GeCTe4 (C2)

This crystal was built from SiCO4 (C2; itself made from SiO2 by substitution) by replacing Si by Ge, then replacing O by Te.

Method
We optimised the atoms and lattice with plane-wave PBE in VASP, keeping the symmetry. We then ran r2SCAN (VASP) on the result.

Computing times, on virtual CPUs of a shared server
Method | k-points | One run
PBE (VASP) | 5×5×3 | 5 min on 2 CPUs
r2SCAN (VASP) | 5×5×3 | 6.8 min on 4 CPUs
One run is the wall time to compute the 12-atom cell from scratch, at fixed geometry with those k-points, plus any analysis of its bands, orbitals and charges, which differs between methods.

An atom moved by 1.5 Å as the cell relaxed, so its bonds may not be those that it was built with. The cell's proportions changed by 41% as it relaxed. A machine-learned potential finds that this structure, once disturbed, distorts and gains at least 40 meV per atom. Spin-orbit coupling is left out of the properties listed below, though the crystal holds Te. The formation energy's elemental references include diamond-cubic C.

Properties
Property | PBE | r2SCAN
Band gap (eV) | 0.32 | 0.46
Formation energy (eV/atom) | 0.516 | n/a
Volume per atom (Å³) | 35.57 | n/a

In PBE the gap is indirect; the valence edge is mainly Te p; the conduction edge is mainly Te p and Ge s. The machine-learned potential SevenNet-l3i5 has no result, as it relaxes the crystal to another structure.

Stability
In PBE it is unstable against its elements.

Structure
The crystal is monoclinic (C2). Its primitive cell in extended XYZ format, in Å:
12
Lattice="6.0818 -3.395 1.1853 6.0818 3.395 1.1853 1.9147 0 10.7092" pbc="T T T"
C 9.388 -0.103 11.284
C 4.69 -0.103 1.796
Te 8.117 -1.366 2.15
Te 5.961 -1.366 10.929
Te 9.573 -1.728 5.637
Te 4.506 -1.728 7.443
Te 5.396 -1.55 3.181
Te 8.682 -1.55 9.899
Te 7.039 1.479 6.54
Te 6.082 1.391 1.185
Ge 5.199 -0.084 5.497
Ge 8.879 -0.084 7.583